Orthorhombic MgScGe2 from first principles

This crystal was derived from MgZrGe2 (Amm2; itself made from ScSi by substitution) by replacing Zr by Sc.

We optimised the atoms and lattice with plane-wave PBEsol in Quantum ESPRESSO, keeping the symmetry. For comparison we relaxed it with the machine-learned potential PET-MAD-S 1.6.

Computing times, on virtual CPUs of a shared server
Method | k-points | One run
PBEsol (Quantum ESPRESSO) | 10×10×10 | 84 s on 4 CPUs
TPSS (VASP) | 10×10×10 | not given
PET-MAD-S 1.6 | n/a | under 1 s on 1 CPU
One run is the wall time to compute the 4-atom cell from scratch, at fixed geometry with those k-points, plus any analysis of its bands, orbitals and charges, which differs between methods.

The density of states is a broadened average over interpolated bands, and can be 20% or more from the value at the Fermi level itself. The Fermi velocity is from interpolated bands, which at times puts it 10 to 20% too low.

data_MgScGe2
_symmetry_space_group_name_H-M 'Amm2'
_symmetry_Int_Tables_number 38
_cell_length_a 3.741
_cell_length_b 4.038
_cell_length_c 9.961
_cell_angle_alpha 90
_cell_angle_beta 90
_cell_angle_gamma 90
loop_
_atom_site_label
_atom_site_fract_x
_atom_site_fract_y
_atom_site_fract_z
Mg1 0.5 0 0.1379
Ge1 0 0 0.5882
Ge2 0.5 0 0.4079
Sc1 0 0 0.8659

Property | Method and value
Formation energy (eV/atom) | PBEsol gives −0.497, PET-MAD-S 1.6 gives −0.527
Volume per atom (Å³) | PBEsol gives 18.80, PET-MAD-S 1.6 gives 19.19
Bulk modulus (GPa) | PET-MAD-S 1.6 gives 76
Density of states at E_F (states/eV per atom) | PBEsol gives 0.45
Mean Fermi velocity (10⁵ m/s) | PBEsol gives 4.4

It has no band gap in PBEsol, and the states at the Fermi level are mainly Sc d and Ge p.

At 0 K, PET-MAD-S 1.6 finds no imaginary vibration in a supercell of 64 atoms.